Relaxed structures: Ba3Sb2O

In Ba3Sb2O, one Sb atom in 16 (site 1 of 2) was replaced by Si, Sn or Bi. All runs used one cell of 48 atoms, in which the atoms and the lattice relaxed.

Si substituting for Sb (site 1 of 2) in Ba3Sb2O (Pbam), 1 in 16, spin-polarized, relaxed in r2SCAN:
48
Lattice="0 0 10.2233 12.5061 0.0074 0 0.0078 12.7689 0" pbc="T T T"
Ba 3.983 0.246 0.01
Ba 0.361 2.227 0.021
O 2.852 2.502 0
O 9.157 3.905 0.006
Ba 6.65 4.178 0.018
Ba 2.272 6.561 0.004
Ba 5.867 8.584 0.007
O 3.363 8.835 0.009
O 9.651 10.306 0.001
Ba 12.142 10.58 0.006
Ba 8.521 12.561 0.005
Sb 11.105 0.262 2.556
Sb 6.392 1.453 2.556
Ba 3.137 3.113 2.556
Ba 9.551 3.367 2.556
Si 0.197 5.061 2.556
Sb 4.863 6.113 2.556
Sb 7.672 6.663 2.556
Sb 12.33 7.667 2.556
Ba 3.018 9.424 2.556
Ba 9.327 9.707 2.556
Sb 6.111 11.351 2.556
Sb 1.413 12.514 2.556
Ba 3.983 0.246 5.102
Ba 0.361 2.227 5.091
O 2.852 2.502 5.111
O 9.157 3.905 5.106
Ba 6.65 4.178 5.094
Ba 10.253 6.166 5.121
Ba 2.272 6.561 5.107
Ba 5.867 8.584 5.104
O 3.363 8.835 5.102
O 9.651 10.306 5.111
Ba 12.142 10.58 5.106
Ba 8.521 12.561 5.107
Sb 11.115 0.284 7.667
Sb 6.398 1.432 7.667
Ba 3.195 3.065 7.667
Ba 9.451 3.32 7.667
Sb 0.145 4.96 7.667
Sb 4.872 6.105 7.667
Sb 7.666 6.659 7.667
Sb 12.36 7.815 7.667
Ba 3.052 9.43 7.667
Ba 9.31 9.722 7.667
Sb 6.099 11.345 7.667
Sb 1.414 12.501 7.667
Ba 10.253 6.166 10.214

Si substituting for Sb (site 1 of 2) in Ba3Sb2O (Pbam), 1 in 16, spin-polarized, relaxed in PBEsol:
48
Lattice="0 0 10.0731 12.2904 0.0122 0 0.0126 12.5609 0" pbc="T T T"
Ba 3.913 0.214 0.009
Ba 0.327 2.194 0.024
O 8.997 3.86 0.005
Ba 6.514 4.111 0.02
Ba 2.232 6.416 0.011
Ba 5.795 8.443 0.008
O 3.315 8.666 0.009
O 9.49 10.166 0
Ba 11.962 10.417 0.008
Ba 8.38 12.397 0.004
Sb 10.9 0.282 2.518
Sb 6.309 1.443 2.518
Ba 3.07 3.04 2.518
Ba 9.399 3.355 2.518
Si 0.233 4.971 2.518
Sb 4.771 5.983 2.518
Sb 7.556 6.582 2.518
Sb 12.099 7.569 2.518
Ba 2.971 9.233 2.518
Ba 9.171 9.582 2.518
Sb 5.982 11.16 2.518
Sb 1.409 12.29 2.518
Ba 3.913 0.214 5.027
Ba 0.327 2.194 5.012
O 2.796 2.446 5.039
O 8.997 3.86 5.032
Ba 6.514 4.111 5.016
Ba 10.082 6.098 5.045
Ba 2.232 6.416 5.025
Ba 5.795 8.443 5.029
O 3.315 8.666 5.027
O 9.49 10.166 5.037
Ba 11.962 10.417 5.028
Ba 8.38 12.397 5.032
Sb 10.916 0.311 7.555
Sb 6.305 1.421 7.555
Ba 3.136 2.987 7.555
Ba 9.28 3.298 7.555
Sb 0.155 4.87 7.555
Sb 4.784 5.978 7.555
Sb 7.553 6.578 7.555
Sb 12.128 7.705 7.555
Ba 3.008 9.235 7.555
Ba 9.153 9.605 7.555
Sb 5.97 11.15 7.555
Sb 1.413 12.271 7.555
O 2.796 2.446 10.07
Ba 10.082 6.098 10.065

Sn substituting for Sb (site 1 of 2) in Ba3Sb2O (Pbam), 1 in 16, relaxed in r2SCAN:
48
Lattice="0 0 10.1541 12.6278 0.0067 0 0.0069 12.8795 0" pbc="T T T"
Ba 0.427 2.179 0.013
Ba 6.699 4.221 0.007
Ba 10.297 6.214 0.006
Ba 5.928 8.67 0.01
O 3.431 8.95 -0.001
Ba 12.219 10.683 0.02
Ba 8.6 12.653 0.001
Sb 11.218 0.253 2.539
Sb 6.488 1.425 2.539
Ba 3.267 3.086 2.539
Ba 9.555 3.335 2.539
Sn 0.194 5.045 2.539
Sb 4.902 6.175 2.539
Sb 7.718 6.712 2.539
Sb 12.457 7.894 2.539
Ba 3.056 9.55 2.539
Ba 9.378 9.781 2.539
Sb 6.155 11.443 2.539
Sb 1.418 12.638 2.539
Ba 4.044 0.218 5.078
Ba 0.427 2.179 5.064
O 2.925 2.465 5.089
O 9.188 3.958 5.084
Ba 6.699 4.221 5.07
Ba 10.297 6.214 5.071
Ba 2.333 6.688 5.079
Ba 5.928 8.67 5.067
O 3.431 8.95 5.078
O 9.722 10.399 5.081
Ba 12.219 10.683 5.057
Ba 8.6 12.653 5.076
Sb 11.219 0.274 7.616
Sb 6.464 1.433 7.616
Ba 3.253 3.098 7.616
Ba 9.545 3.332 7.616
Sb 0.136 5.021 7.616
Sb 4.919 6.176 7.616
Sb 7.718 6.722 7.616
Sb 12.491 7.875 7.616
Ba 3.083 9.561 7.616
Ba 9.391 9.784 7.616
Sb 6.179 11.446 7.616
Sb 1.405 12.613 7.616
O 2.925 2.465 10.142
O 9.188 3.958 10.147
Ba 4.044 0.218 10.153
Ba 2.333 6.688 10.152
O 9.722 10.399 10.15

Sn substituting for Sb (site 1 of 2) in Ba3Sb2O (Pbam), 1 in 16, relaxed in PBEsol:
48
Lattice="0 0 10.0144 12.3977 0.0041 0 0.0042 12.668 0" pbc="T T T"
Ba 0.389 2.141 0.012
Ba 6.554 4.155 0.011
Ba 10.117 6.145 -0.001
Ba 5.842 8.523 0.012
Ba 12.02 10.508 0.02
Ba 8.442 12.478 0
Sb 10.996 0.265 2.504
Sb 6.4 1.414 2.504
Ba 3.206 2.997 2.504
Ba 9.389 3.318 2.504
Sn 0.233 4.954 2.504
Sb 4.787 6.053 2.504
Sb 7.592 6.616 2.504
Sb 12.197 7.769 2.504
Ba 2.992 9.351 2.504
Ba 9.2 9.651 2.504
Sb 6.01 11.246 2.504
Sb 1.405 12.409 2.504
Ba 3.966 0.179 5.01
Ba 0.389 2.141 4.996
O 2.867 2.405 5.018
O 9.025 3.912 5.011
Ba 6.554 4.155 4.996
Ba 10.117 6.145 5.008
Ba 2.285 6.542 5.022
Ba 5.842 8.523 4.995
O 3.367 8.782 5.009
O 9.545 10.245 5.01
Ba 12.02 10.508 4.987
Ba 8.442 12.478 5.008
Sb 10.998 0.288 7.511
Sb 6.367 1.42 7.511
Ba 3.19 3.016 7.511
Ba 9.367 3.308 7.511
Sb 0.151 4.924 7.511
Sb 4.817 6.054 7.511
Sb 7.595 6.629 7.511
Sb 12.238 7.756 7.511
Ba 3.026 9.374 7.511
Ba 9.22 9.655 7.511
Sb 6.042 11.245 7.511
Sb 1.391 12.386 7.511
Ba 3.966 0.179 10.011
O 2.867 2.405 10.003
O 9.025 3.912 10.01
Ba 2.285 6.542 10
O 3.367 8.782 10.012
O 9.545 10.245 10.012

Bi substituting for Sb (site 1 of 2) in Ba3Sb2O (Pbam), 1 in 16, relaxed in r2SCAN:
48
Lattice="0 0 10.2346 12.5583 -0.0064 0 -0.0066 12.8231 0" pbc="T T T"
Ba 5.89 8.619 0.002
O 9.666 10.345 0
Ba 12.164 10.61 0.005
Ba 8.544 12.596 0
Sb 11.16 0.288 2.559
Sb 6.436 1.419 2.559
Ba 3.242 3.047 2.559
Ba 9.462 3.331 2.559
Bi 0.154 4.943 2.559
Sb 4.865 6.134 2.559
Sb 7.67 6.686 2.559
Sb 12.4 7.874 2.559
Ba 3.057 9.487 2.559
Ba 9.333 9.747 2.559
Sb 6.122 11.384 2.559
Sb 1.396 12.548 2.559
Ba 4.017 0.206 5.122
Ba 0.402 2.184 5.133
O 2.899 2.457 5.121
O 9.144 3.94 5.121
Ba 6.653 4.207 5.122
Ba 10.273 6.19 5.121
Ba 2.268 6.649 5.125
Ba 5.89 8.619 5.116
O 3.396 8.899 5.12
O 9.666 10.345 5.117
Ba 12.164 10.61 5.113
Ba 8.544 12.596 5.118
Sb 11.153 0.268 7.676
Sb 6.434 1.426 7.676
Ba 3.223 3.069 7.676
Ba 9.492 3.336 7.676
Sb 0.148 4.979 7.676
Sb 4.868 6.139 7.676
Sb 7.671 6.69 7.676
Sb 12.404 7.837 7.676
Ba 3.061 9.492 7.676
Ba 9.34 9.746 7.676
Sb 6.13 11.387 7.676
Sb 1.392 12.541 7.676
Ba 4.017 0.206 10.23
Ba 0.402 2.184 10.219
O 2.899 2.457 10.231
O 9.144 3.94 10.231
Ba 6.653 4.207 10.23
Ba 10.273 6.19 10.23
Ba 2.268 6.649 10.227
O 3.396 8.899 10.232

Bi substituting for Sb (site 1 of 2) in Ba3Sb2O (Pbam), 1 in 16, relaxed in PBEsol:
48
Lattice="0 0 10.0875 12.3362 -0.0065 0 -0.0067 12.6184 0" pbc="T T T"
Ba 5.811 8.481 0.002
O 9.496 10.198 0
Ba 11.972 10.442 0.004
Sb 10.947 0.306 2.522
Sb 6.351 1.406 2.522
Ba 3.186 2.958 2.522
Ba 9.293 3.315 2.522
Bi 0.18 4.854 2.522
Sb 4.762 6.013 2.522
Sb 7.547 6.603 2.522
Sb 12.155 7.759 2.522
Ba 3.002 9.3 2.522
Ba 9.168 9.628 2.522
Sb 5.986 11.192 2.522
Sb 1.383 12.322 2.522
Ba 3.946 0.164 5.049
O 2.847 2.393 5.047
O 8.98 3.901 5.047
Ba 6.51 4.142 5.048
Ba 10.091 6.129 5.047
Ba 5.811 8.481 5.042
O 3.338 8.739 5.047
O 9.496 10.198 5.044
Ba 11.972 10.442 5.04
Ba 8.392 12.429 5.045
Ba 0.37 2.146 5.06
Ba 2.228 6.51 5.054
Sb 10.939 0.287 7.566
Sb 6.347 1.414 7.566
Ba 3.165 2.983 7.566
Ba 9.324 3.321 7.566
Sb 0.173 4.888 7.566
Sb 4.766 6.018 7.566
Sb 7.547 6.607 7.566
Sb 12.161 7.722 7.566
Ba 3.009 9.307 7.566
Ba 9.177 9.624 7.566
Sb 5.998 11.194 7.566
Sb 1.378 12.318 7.566
Ba 3.946 0.164 10.083
Ba 0.37 2.146 10.072
O 2.847 2.393 10.084
O 8.98 3.901 10.084
Ba 6.51 4.142 10.083
Ba 10.091 6.129 10.084
Ba 2.228 6.51 10.077
O 3.338 8.739 10.085
Ba 8.392 12.429 10.086
